TaTiCoIn (P4mm)

TaTiCoIn was derived from HfTiCoIn (P4mm) by replacing Hf by Ta.

Structure relaxed by PBEsol in the program VASP. Relaxed separately: the machine-learned potential PET-OMat-S.

Computing times, on virtual CPUs of a shared Intel Xeon server
Method | k-points | One run
PBEsol (VASP) | 13×13×5 | not given
r2SCAN (GPAW) | 13×13×5 | 4.5 min on 8 CPUs
PET-OMat-S | n/a | under 1 s on 1 CPU
PBEsol+DMFT (w2dynamics) | 18×18×8 | not given
One run is the wall time to compute the 4-atom cell from scratch, at fixed geometry with those k-points, plus any analysis of its bands, orbitals and charges, which differs between methods. DMFT's k-points and times are for primitive cells, which can have fewer atoms, and one run covers its bands and all the iterations of its loop.

The anisotropy is the energy with the spins across an axis, as a mean over such directions, less that with them along it. Here that axis is the crystal's main axis of symmetry. It is the spin-orbit part alone, with no dipolar or shape energy, for a perfectly ordered crystal at 0 K, from the magnetic force theorem on a finer k-mesh than the one listed (in the first method, 23×23×8). In tests on 17 metals, PBEsol gave the measured sign for 16, but came within a factor of two for only 10. Bulk TaTiCoIn was computed with parallel spins. At its relaxed geometry under PBEsol, the lower of two antiparallel starts ends within 15 meV per magnetic atom, so the true order is left open.

{"space_group": "P4mm (No. 99)", "abc_angstrom": [2.859, 2.859, 7.782], "angles": [90, 90, 90], "sites": [["Ti", "1a", 0, 0, 0.4095], ["Co", "1b", 0.5, 0.5, 0.2144], ["In", "1b", 0.5, 0.5, 0.7012], ["Ta", "1a", 0, 0, 0.9971]]}

At 0 K, PET-OMat-S finds no imaginary vibration in a supercell of 64 atoms.

Formation energy (eV/atom): PBEsol gives −0.155, PET-OMat-S gives −0.106
Spin moment per atom (μB): PBEsol gives 0.18
Volume per atom (Å³): PBEsol gives 15.90, PET-OMat-S gives 16.56
Magnetocrystalline anisotropy (positive for an easy axis), in meV/atom: PBEsol gives 0.016

It has no band gap in PBEsol, and the states at the Fermi level are mainly Ti d and Co d. LDA in the program Quantum ESPRESSO disagrees on the spin moment per atom, giving 0.00 μB. OFR2 in the program VASP has no result, as it failed a test of convergence. r2SCAN in the program VASP has no result, as it relaxes the parent to another structure. Dynamical mean-field theory (PBEsol+DMFT in w2dynamics; U = 7.3 eV and J = 0.88 eV on Co d; U = 3.7 eV and J = 0.57 eV on Ti d) describes the paramagnet at 600 K. Such results depend on U and J. The paramagnet is a Fermi liquid. It has a mass enhancement of 1.5 and no large unscreened d moment.